Computed properties of AlInPSb (Cm)

AlInPSb was derived from In2PSb (Cm; itself made from InP by substitution) by replacing 50% of the In by Al in an ordered pattern.

How was it computed?
Structure relaxed by PBE in our DFT code. Also run on that structure: the hybrid PBE0 (VASP). Relaxed separately: the machine-learned potential PET-MAD-S 1.6.

Computing times, on virtual CPUs of a shared Intel Xeon (Granite Rapids) server
Method | k-points | One run
PBE (our DFT code) | 6×6×3 | 89 s on 1 CPU
mBJ (VASP) | 6×6×3 | not given
PBE0 (VASP) | 3×3×2 | not given
PET-MAD-S 1.6 | n/a | under 1 s on 1 CPU
One run is the wall time to compute the 8-atom cell from scratch, at fixed geometry with those k-points, plus any analysis of its bands, orbitals and charges, which differs between methods.

The formation energy's elemental references include orthorhombic P.

Where are the atoms?
data_AlInPSb
_symmetry_space_group_name_H-M 'Cm'
_symmetry_Int_Tables_number 8
_cell_length_a 14.302
_cell_length_b 4.281
_cell_length_c 7.42
_cell_angle_alpha 90
_cell_angle_beta 100
_cell_angle_gamma 90
loop_
_atom_site_label
_atom_site_fract_x
_atom_site_fract_y
_atom_site_fract_z
P1 0.3057 0 0.4285
P2 0.0554 0 0.6895
Al1 0.0095 0 0.9817
In1 0.4899 0 0.5106
Al2 0.7594 0 0.2722
In2 0.2396 0 0.7336
Sb1 0.8202 0 0.9505
Sb2 0.5702 0 0.1834

What does the calculation predict?
Property | Method and value
Band gap (eV) | PBE gives 0.42, PBE0 gives 1.85
Formation energy (eV/atom) | PBE gives −0.231, PET-MAD-S 1.6 gives −0.334
Volume per atom (Å³) | PBE gives 27.96, PET-MAD-S 1.6 gives 27.23
Bulk modulus (GPa) | PBE gives 54, PET-MAD-S 1.6 gives 57

In PBE the gap is direct; the valence edge is mainly Sb p; the conduction edge is mainly Al s, P s and In s.

What is known of its stability?
At 0 K, PBE finds no imaginary vibration at the zone centre. Its PBE energy of mixing from In2PSb and Al2PSb in the Cm structure is +19 meV/atom.